La2CoHfO6 (Fm-3m)

La2CoHfO6 was built from La2CoTiO6 (Fm-3m) by replacing Ti by Hf.

Structure relaxed by PBE in our DFT code. Relaxed separately: the machine-learned potential CHGNet 0.3.0.

Computing times, on virtual CPUs of a shared Intel Xeon (Granite Rapids) server
Method | k-points | One run
PBE (our DFT code) | 7×7×7 | 52 s on 1 CPU
r2SCAN (VASP) | 7×7×7 | not given
HSE06 (our DFT code) | 4×4×4 | 3 min on 2 CPUs
CHGNet 0.3.0 | n/a | under 1 s on 1 CPU
One run is the wall time to compute the 10-atom cell from scratch, at fixed geometry with those k-points, plus any analysis of its bands, orbitals and charges, which differs between methods.

A machine-learned potential finds that this structure, once disturbed, distorts and gains at least 160 meV per atom. The density of states is a broadened average over interpolated bands, and can be 20% or more from the value at the Fermi level itself. Bulk La2CoHfO6 was computed with parallel spins. At its relaxed geometry under PBE, the lower of two antiparallel starts ends about 85 meV per magnetic atom lower, so the moment, gap and stability given are not the ground state's. A review of the runs doubts the spin moment per atom, density of states and formation energy from PBE (our DFT code), as the run may have ended in a false, metastable or unconverged electronic or spin state.

The crystal is cubic (Fm-3m). Its primitive cell in JSON:
{"lattice_angstrom": [[0.0, 4.0385, 4.0385], [4.0385, 0.0, 4.0385], [4.0385, 4.0385, 0.0]], "species": ["O", "O", "O", "O", "O", "O", "Hf", "Co", "La", "La"], "fractional": [[0.2523, 0.7477, 0.2523], [0.2523, 0.7477, 0.7477], [0.7477, 0.2523, 0.7477], [0.7477, 0.2523, 0.2523], [0.7477, 0.7477, 0.2523], [0.2523, 0.2523, 0.7477], [0.0, 0.0, 0.0], [0.5, 0.5, 0.5], [0.75, 0.75, 0.75], [0.25, 0.25, 0.25]]}

Property | Method and value
Formation energy (eV/atom) | PBE gives −2.704
Spin moment per atom (μB) | PBE gives 0.30
Volume per atom (Å³) | PBE gives 13.17, CHGNet 0.3.0 gives 13.24
Density of states at E_F (states/eV per atom) | PBE gives 0.55

It has no band gap in PBE, and the states at the Fermi level are mainly Co d.

At 0 K, CHGNet 0.3.0 finds it unstable, with imaginary vibration at the zone centre (down to 294i cm⁻¹).